Relaxed structures: TiMo2VS8

In TiMo2VS8, one Mo atom in 6 (site 1 of 2) was replaced by Sc or Ta. All runs used one cell of 36 atoms, in which the atoms and the lattice relaxed.

Sc substituting for Mo (site 1 of 2) in TiMo2VS8 (P3m1), 1 in 6, spin-polarized, relaxed in r2SCAN+D3(BJ):
{"group": "P31m", "cell": {"a": 5.628, "c": 24.15}, "sites": [["Mo", "2b", "1/3", "2/3", 0.3764], ["Mo", "3c", 0, 0.6666, 0.1256], ["S", "1a", 0, 0, 0.0624], ["S", "1a", 0, 0, 0.1889], ["S", "1a", 0, 0, 0.5638], ["S", "1a", 0, 0, 0.6846], ["S", "2b", "1/3", "2/3", 0.0624], ["S", "2b", "1/3", "2/3", 0.1887], ["S", "2b", "1/3", "2/3", 0.5639], ["S", "2b", "1/3", "2/3", 0.6847], ["S", "3c", 0, 0.6439, 0.4403], ["S", "3c", 0, 0.6446, 0.3124], ["S", "3c", 0, 0.6666, 0.8112], ["S", "3c", 0, 0.6667, 0.9364], ["Sc", "1a", 0, 0, 0.3765], ["Ti", "1a", 0, 0, 0.8736], ["Ti", "2b", "1/3", "2/3", 0.8737], ["V", "3c", 0, 0.6667, 0.6243]]}

Sc substituting for Mo (site 1 of 2) in TiMo2VS8 (P3m1), 1 in 6, spin-polarized, relaxed in rVV10:
{"group": "P31m", "cell": {"a": 5.702, "c": 24.243}, "sites": [["Mo", "2b", "1/3", "2/3", 0.3768], ["Mo", "3c", 0, 0.6666, 0.1252], ["S", "1a", 0, 0, 0.0613], ["S", "1a", 0, 0, 0.1892], ["S", "1a", 0, 0, 0.5637], ["S", "1a", 0, 0, 0.6854], ["S", "2b", "1/3", "2/3", 0.0613], ["S", "2b", "1/3", "2/3", 0.1891], ["S", "2b", "1/3", "2/3", 0.5639], ["S", "2b", "1/3", "2/3", 0.6855], ["S", "3c", 0, 0.6452, 0.4413], ["S", "3c", 0, 0.6458, 0.3121], ["S", "3c", 0, 0.6665, 0.8103], ["S", "3c", 0, 0.6668, 0.9365], ["Sc", "1a", 0, 0, 0.3768], ["Ti", "1a", 0, 0, 0.8731], ["Ti", "2b", "1/3", "2/3", 0.8734], ["V", "3c", 0, 0.6666, 0.6246]]}

Ta substituting for Mo (site 1 of 2) in TiMo2VS8 (P3m1), 1 in 6, spin-polarized, relaxed in r2SCAN+D3(BJ):
{"group": "P31m", "cell": {"a": 5.583, "c": 24.252}, "sites": [["Mo", "2b", "1/3", "2/3", 0.3763], ["Mo", "3c", 0, 0.6667, 0.1254], ["S", "1a", 0, 0, 0.0621], ["S", "1a", 0, 0, 0.1886], ["S", "1a", 0, 0, 0.5641], ["S", "1a", 0, 0, 0.685], ["S", "2b", "1/3", "2/3", 0.0621], ["S", "2b", "1/3", "2/3", 0.1886], ["S", "2b", "1/3", "2/3", 0.5641], ["S", "2b", "1/3", "2/3", 0.6849], ["S", "3c", 0, 0.6614, 0.4399], ["S", "3c", 0, 0.6615, 0.3127], ["S", "3c", 0, 0.6667, 0.8112], ["S", "3c", 0, 0.6667, 0.9365], ["Ta", "1a", 0, 0, 0.3764], ["Ti", "1a", 0, 0, 0.8737], ["Ti", "2b", "1/3", "2/3", 0.8738], ["V", "3c", 0, 0.6668, 0.6245]]}

Ta substituting for Mo (site 1 of 2) in TiMo2VS8 (P3m1), 1 in 6, spin-polarized, relaxed in rVV10:
{"group": "P31m", "cell": {"a": 5.659, "c": 24.373}, "sites": [["Mo", "2b", "1/3", "2/3", 0.3766], ["Mo", "3c", 0, 0.6667, 0.1249], ["S", "1a", 0, 0, 0.061], ["S", "1a", 0, 0, 0.1888], ["S", "1a", 0, 0, 0.5643], ["S", "1a", 0, 0, 0.6859], ["S", "2b", "1/3", "2/3", 0.061], ["S", "2b", "1/3", "2/3", 0.1888], ["S", "2b", "1/3", "2/3", 0.5643], ["S", "2b", "1/3", "2/3", 0.6858], ["S", "3c", 0, 0.6616, 0.4408], ["S", "3c", 0, 0.6617, 0.3122], ["S", "3c", 0, 0.6666, 0.8105], ["S", "3c", 0, 0.6667, 0.9366], ["Ta", "1a", 0, 0, 0.3766], ["Ti", "1a", 0, 0, 0.8734], ["Ti", "2b", "1/3", "2/3", 0.8734], ["V", "3c", 0, 0.6668, 0.6251]]}
